Crystal record: CsEuTe2 (P63/mmc)

CsEuTe2 was derived from CsEuS2 (P63/mmc) by replacing S by Te.

We optimised the atoms and lattice with plane-wave PBEsol in VASP, keeping the symmetry. For comparison we relaxed it with the machine-learned potential PET-OMat-S and r2SCAN (VASP).

Computing times, on virtual CPUs of a shared Intel Xeon server
Method | k-points | One run
PBEsol (VASP) | 9×9×2 | 5 min on 16 CPUs
r2SCAN (VASP) | 9×9×2 | 9.9 min on 16 CPUs
HSE12 (VASP) | 5×5×1 | 28 min on 16 CPUs
PET-OMat-S | n/a | under 1 s on 1 CPU
One run is the wall time to compute the 8-atom cell from scratch, at fixed geometry with those k-points, plus any analysis of its bands, orbitals and charges, which differs between methods.

PBEsol: Without U the 4f levels lie too near the Fermi level. r2SCAN: Without U the 4f levels lie too near the Fermi level. The density of states is a broadened average over interpolated bands, and can be 20% or more from the value at the Fermi level itself. The spins were started parallel, and another order may lie lower. A review of the runs doubts the density of states, as the average over energy may be far from the value at the Fermi level itself, and can even change the other way.

{"space_group": "P63/mmc (No. 194)", "abc_angstrom": [4.599, 4.599, 17.442], "angles": [90, 90, 120], "sites": [["Te", "4f", 0.6667, 0.3333, 0.0969], ["Cs", "2c", 0.3333, 0.6667, 0.25], ["Eu", "2a", 0, 0, 0]]}

Property | Method and value
Formation energy (eV/atom) | PBEsol gives −1.254, PET-OMat-S gives −1.262, r2SCAN gives −1.494
Spin moment per atom (μB) | PBEsol gives 1.52, r2SCAN gives 1.50
Volume per atom (Å³) | PBEsol gives 39.94, PET-OMat-S gives 43.02, r2SCAN gives 42.66
Bulk modulus (GPa) | PET-OMat-S gives 20
Density of states at E_F (states/eV per atom) | PBEsol gives 1.34, r2SCAN gives 0.80

It has no band gap in PBEsol, and the states at the Fermi level are mainly Eu f. The hybrid HSE06 in the program VASP has no result, as it failed a test of convergence.

At 0 K, PET-OMat-S finds no imaginary vibration in a supercell of 32 atoms.